PtCoPd (Imm2)

PtCoPd was modelled from FeCoPd (Imm2; itself made from Co by substitution) by replacing Fe by Pt.

Method
PBEsol: plane-wave DFT (VASP), gave the structure
PET-OMat-S: machine-learned potential, relaxed for itself

Computing times, on virtual CPUs of a shared server
Method | k-points | One run
PBEsol (VASP) | 14×14×14 | 2.8 min on 4 CPUs
PET-OMat-S | n/a | under 1 s on 1 CPU
One run is the wall time to compute the 3-atom cell from scratch, at fixed geometry with those k-points, plus any analysis of its bands, orbitals and charges, which differs between methods.

The density of states is a broadened average over interpolated bands, and can be 20% or more from the value at the Fermi level itself. The Fermi velocity is from interpolated bands, which at times puts it 10 to 20% too low. Bulk PtCoPd was computed with parallel spins. At its relaxed geometry under PBEsol, the lower of two antiparallel starts ends about 85 meV per magnetic atom higher, and no other order was tried.

Properties
Property | Method and value
Spin moment per atom (μB) | PBEsol gives 0.88
Volume per atom (Å³) | PBEsol gives 13.53, PET-OMat-S gives 14.13
Bulk modulus (GPa) | PET-OMat-S gives 175
Density of states at E_F (states/eV per atom) | PBEsol gives 0.93
Mean Fermi velocity (10⁵ m/s) | PBEsol gives 3.5

It has no band gap in PBEsol. The force field EAM disagrees on the bulk modulus, giving 253 GPa.

Stability
At 0 K, PET-OMat-S finds no imaginary vibration in a supercell of 48 atoms.

Structure
data_PtCoPd
_symmetry_space_group_name_H-M 'Imm2'
_symmetry_Int_Tables_number 44
_cell_length_a 2.684
_cell_length_b 3.724
_cell_length_c 8.126
_cell_angle_alpha 90
_cell_angle_beta 90
_cell_angle_gamma 90
loop_
_atom_site_label
_atom_site_fract_x
_atom_site_fract_y
_atom_site_fract_z
Pt1 0 0 0.3268
Co1 0 0 0.6694
Pd1 0 0 0.0038